Tetragonal Rb2MnCoF6 from first principles

The starting structure is that of KMnF3 (P4/mbm), with the Mn on one of its sites replaced by Co, and K replaced by Rb.

VASP relaxed the atoms and the lattice in PBE+U, with PBE PAW potentials (F, Mn_pv, Co, Rb_sv), a 520 eV cutoff, Gaussian smearing of 0.05 eV, U = 3.9 eV on Mn d, U = 3.32 eV on Co d and 4×4×3 k-points along the computed cell's own vectors. r2SCAN was run once at that geometry, with no U, from the same starting spins. The spins are collinear and spin–orbit coupling is left out, so no moment has an orbital part. An atom's moment is the part within a sphere round it, so the atoms' moments needn't add up to the cell's. In a test, such moments on V to Ni lay typically 0.2 to 0.4 μB from measured ordered moments. In a test, a search of spin orders like the one below ended with antiparallel spins for three in four known antiferromagnets, and with parallel ones for seven in eight ferromagnets.

Computing times, on virtual CPUs of a shared server
Method | k-points | Work | Runs | Total CPU time
PBE+U (VASP) | 4×4×3 | 1 cell of 20 atoms, relaxed | 11 | 12 h
r2SCAN (VASP) | 4×4×3 | 1 cell of 20 atoms, fixed geometry | 1 | 5 h
A total includes any relaxation, mostly from another method's geometry, and further runs for band edges, spin states, other properties or references, whose cells and meshes can differ.

The PBE+U formation energy is against the pure elements, each relaxed by the same method but with no U on Mn or Co. It includes the fitted corrections of Wang et al. (2021) that the Materials Project uses: −0.462 eV for each F, −1.668 eV for each Mn and −1.638 eV for each Co. In a test on known compounds, such values lay typically 0.05 eV per atom from measured enthalpies, and over 0.18 in one case of ten. It doesn't show whether the crystal is stable against other compounds.

The crystal is tetragonal (P4/mmm). Its 20-atom cell in POSCAR format:
Rb2MnCoF6
1.0
6.0163 0 0
0 6.0163 0
0 0 8.4755
F Mn Co Rb
12 2 2 4
Direct
0.2503 0.2487 0.4991
0.2503 0.7487 0.9991
0.0003 0.9987 0.2411
0.0003 0.9987 0.7571
0.7503 0.2487 0.9991
0.2503 0.2487 0.9991
0.2503 0.7487 0.4991
0.7503 0.7487 0.4991
0.7503 0.2487 0.4991
0.5003 0.4987 0.2411
0.7503 0.7487 0.9991
0.5003 0.4987 0.7571
0.5003 0.4987 0.4991
0.0003 0.9987 0.4991
0.0003 0.9987 0.9991
0.5003 0.4987 0.9991
0.0003 0.4987 0.2428
0.5003 0.9987 0.7554
0.0003 0.4987 0.7554
0.5003 0.9987 0.2428

Spin moments in μB, in the same order of atoms:
PBE+U: 0.04 −0.04 −0.01 −0.01 −0.04 −0.04 0.04 0.04 0.04 −0.01 −0.04 −0.01 4.67 4.67 −2.80 −2.80 0.00 0.00 0.00 0.00
r2SCAN: 0.05 −0.06 −0.01 −0.01 −0.06 −0.06 0.05 0.05 0.05 −0.01 −0.06 −0.01 4.61 4.61 −2.74 −2.74 0.00 0.00 0.00 0.00

Property | Method and value
Net spin moment of the 20-atom cell | PBE+U gives 4.00 μB, r2SCAN gives 4.00 μB
Formation energy | PBE+U gives −2.839 eV/atom
Volume | PBE+U gives 15.34 Å³ per atom

In PBE+U the state given has antiparallel spins that don't cancel, and a gap at the computed k-points. Its spins started with sizes of 5 μB on Mn and 4 μB on Co. The crystal was first relaxed from a start with parallel spins, and two other patterns of signs were then tried at that geometry. The lower lay 14 meV per atom of Co or Mn below the first state, so it was relaxed in its turn and was taken further. The first had parallel spins, with a net moment of 16.00 μB for this cell. An order that wasn't tried may lie lower. While the symmetry was kept, the lowest of these states had partly filled d levels and no gap. So it was relaxed again with no symmetry, which lets the d orbitals fill otherwise. That lowered it by 85 meV per atom, and gave the structure and values here. The orders weren't compared again. Any distortions of under 0.02 Å were then averaged out. The crystal started in the space group P4/mbm and ended in P4/mmm. That change may belong to this one state at 0 K, and need not be seen in a sample.